Relaxed structures: Pd3In

In Pd3In, one Pd atom in 24 (site 2 of 2) was replaced by Fe or Sn. All runs used one cell of 32 atoms, in which the atoms and the lattice relaxed.

Fe substituting for Pd (site 2 of 2) in Pd3In (I4/mmm), 1 in 24, spin-polarized, relaxed in r2SCAN (VASP):
{"group": "I-4m2", "cell": {"a": 8.191, "c": 15.293}, "sites": [["Fe", "2d", 0, 0.5, 0.75], ["In", "8i", 0, 0.2442, 0.6223], ["In", "8i", 0, 0.2482, 0.1259], ["Pd", "2a", 0, 0, 0], ["Pd", "2b", 0, 0, 0.5], ["Pd", "2c", 0, 0.5, 0.25], ["Pd", "4e", 0, 0, 0.2477], ["Pd", "4f", 0, 0.5, 0.0029], ["Pd", "8g", 0.248, 0.248, 0], ["Pd", "8h", 0.2447, 0.2553, 0.75], ["Pd", "8i", 0, 0.2505, 0.3736], ["Pd", "8i", 0, 0.2631, 0.8736]]}

Fe substituting for Pd (site 2 of 2) in Pd3In (I4/mmm), 1 in 24, spin-polarized, relaxed in PBEsol (VASP):
{"group": "I-4m2", "cell": {"a": 8.113, "c": 15.174}, "sites": [["Fe", "2d", 0, 0.5, 0.75], ["In", "8i", 0, 0.245, 0.6227], ["In", "8i", 0, 0.2482, 0.1261], ["Pd", "2a", 0, 0, 0], ["Pd", "2b", 0, 0, 0.5], ["Pd", "2c", 0, 0.5, 0.25], ["Pd", "4e", 0, 0, 0.2479], ["Pd", "4f", 0, 0.5, 0.0026], ["Pd", "8g", 0.2482, 0.2482, 0], ["Pd", "8h", 0.2445, 0.2555, 0.75], ["Pd", "8i", 0, 0.2505, 0.3737], ["Pd", "8i", 0, 0.2622, 0.8738]]}

Sn substituting for Pd (site 2 of 2) in Pd3In (I4/mmm), 1 in 24, relaxed in r2SCAN (VASP):
{"group": "I-4m2", "cell": {"a": 8.15, "c": 15.696}, "sites": [["In", "8i", 0, 0.235, 0.6179], ["In", "8i", 0, 0.2469, 0.1264], ["Pd", "2a", 0, 0, 0], ["Pd", "2b", 0, 0, 0.5], ["Pd", "2c", 0, 0.5, 0.25], ["Pd", "4e", 0, 0, 0.2485], ["Pd", "4f", 0, 0.5, 0.0025], ["Pd", "8g", 0.2469, 0.2469, 0], ["Pd", "8h", 0.2449, 0.2551, 0.75], ["Pd", "8i", 0, 0.2542, 0.3742], ["Pd", "8i", 0, 0.2613, 0.8764], ["Sn", "2d", 0, 0.5, 0.75]]}

Sn substituting for Pd (site 2 of 2) in Pd3In (I4/mmm), 1 in 24, relaxed in PBEsol (VASP):
{"group": "I-4m2", "cell": {"a": 8.077, "c": 15.576}, "sites": [["In", "8i", 0, 0.2353, 0.6182], ["In", "8i", 0, 0.2469, 0.1263], ["Pd", "2a", 0, 0, 0], ["Pd", "2b", 0, 0, 0.5], ["Pd", "2c", 0, 0.5, 0.25], ["Pd", "4e", 0, 0, 0.2488], ["Pd", "4f", 0, 0.5, 0.002], ["Pd", "8g", 0.2471, 0.2471, 0], ["Pd", "8h", 0.2454, 0.2546, 0.75], ["Pd", "8i", 0, 0.2545, 0.3744], ["Pd", "8i", 0, 0.2602, 0.8765], ["Sn", "2d", 0, 0.5, 0.75]]}
